Computed properties of Cd2SbAsS4Br2 (Cm)

This crystal was derived from CdBiS2Br (C2/m) by replacing Bi by As, then replacing 50% of the As by Sb in an ordered pattern.

Method
r2SCAN: meta-GGA DFT (our DFT code), gave the structure
HSE06: hybrid DFT (VASP), at the r2SCAN geometry
PBEsol: plane-wave DFT (our DFT code), relaxed for itself

Computing times, on virtual CPUs of a shared AMD EPYC server
Method | k-points | One run
r2SCAN (our DFT code) | 7×7×3 | 2.2 min on 1 CPU
PBEsol (our DFT code) | 7×7×3 | 73 s on 1 CPU
r2SCAN+rVV10+SOC (our DFT code) | 7×7×3 | 2.5 min on 2 CPUs
revPBE0 (our DFT code) | 4×4×2 | 84 s on 2 CPUs
HSE06 (VASP) | 4×4×2 | not given
One run is the wall time to compute the 10-atom cell from scratch, at fixed geometry with those k-points, plus any analysis of its bands, orbitals and charges, which differs between methods.

Spin-orbit coupling is left out of the properties listed below, though the crystal holds Sb. The formation energy's elemental references include the Br2 molecule and the S8 molecule.

Structure
The crystal is monoclinic (Cm). Its primitive cell in fractional coordinates:
a, b, c = 6.82, 6.82, 9.825 Å; α, β, γ = 91.78°, 91.78°, 32.87°
S 0.0934 0.0934 0.7639
S 0.9186 0.9186 0.2366
S 0.3491 0.3491 0.9468
S 0.6418 0.6418 0.046
Br 0.3733 0.3733 0.5811
Br 0.6377 0.6377 0.4203
Cd 0.9901 0.9901 0.9872
Cd 0.0043 0.0043 0.5001
Sb 0.2894 0.2894 0.1843
As 0.7023 0.7023 0.8337

Properties
Property | Method and value
Band gap (eV) | r2SCAN gives 1.40, HSE06 gives 1.91, PBEsol gives 1.28
Formation energy (eV/atom) | r2SCAN gives −0.625, PBEsol gives −0.534
Volume per atom (Å³) | r2SCAN gives 24.79, PBEsol gives 23.34
Harmonic-mean electron mass (m_e) | r2SCAN gives 0.533

In r2SCAN the gap is indirect; the valence edge is mainly S p; the conduction edge is mainly As p and S p. revPBE0 typically makes a semiconductor's gap 0.6 eV too wide. The hybrid revPBE0 in our DFT code disagrees on the band gap, giving 2.62 eV.

Stability
At 0 K, r2SCAN finds it unstable, with imaginary vibration at the zone centre (down to 58i cm⁻¹).